LiCu2Zn (P4/mmm)

This crystal was modelled from NiCu2Zn (P4/mmm) by replacing Ni by Li.

How was it computed?
We optimised the atoms and lattice with plane-wave PBE in our DFT code, keeping the symmetry. For comparison we relaxed it with the machine-learned potential SevenNet-l3i5 and optB86b-vdW (VASP).

Computing times, on virtual CPUs of a shared Intel Xeon (Granite Rapids) server
Method | k-points | One run
PBE (our DFT code) | 11×11×11 | 30 s on 1 CPU
optB86b-vdW (VASP) | 11×11×11 | not given
r2SCAN (VASP) | 11×11×11 | not given
SevenNet-l3i5 | n/a | under 1 s on 1 CPU
One run is the wall time to compute the 4-atom cell from scratch, at fixed geometry with those k-points, plus any analysis of its bands, orbitals and charges, which differs between methods.

The density of states is a broadened average over interpolated bands, and can be 20% or more from the value at the Fermi level itself. The Fermi velocity is from interpolated bands, which at times puts it 10 to 20% too low.

What does the calculation predict?
Property | PBE | SevenNet-l3i5 | optB86b-vdW
Formation energy (eV/atom) | −0.111 | −0.116 | −0.103
Volume per atom (Å³) | 12.70 | 12.76 | 12.42
Bulk modulus (GPa) | 83 | 86 | n/a
Density of states at E_F (states/eV per atom) | 0.29 | n/a | 0.29
Shear modulus (GPa) | 35 | 30 | n/a
Debye temperature from elasticity (K) | 330 | 309 | n/a
Highest phonon at Γ (cm⁻¹) | 420 | 439 | n/a
Mean Fermi velocity (10⁵ m/s) | 10.2 | n/a | 10.3

It has no band gap in PBE, and the states at the Fermi level are mainly Cu s and Cu d. Local-orbital LDA in the program SIESTA disagrees on the volume per atom, giving 11.31 Å³.

What is known of its stability?
At 0 K, PBE finds no imaginary vibration at the zone centre.

Where are the atoms?
The crystal is tetragonal (P4/mmm). Its primitive cell in JSON:
{"lattice_angstrom": [[0.0, 2.6303, -2.6303], [0.0, 2.6303, 2.6303], [3.6725, 0.0, 0.0]], "species": ["Li", "Cu", "Cu", "Zn"], "fractional": [[0.0, 0.0, 0.0], [0.0, 0.5, 0.5], [0.5, 0.0, 0.5], [0.5, 0.5, 0.0]]}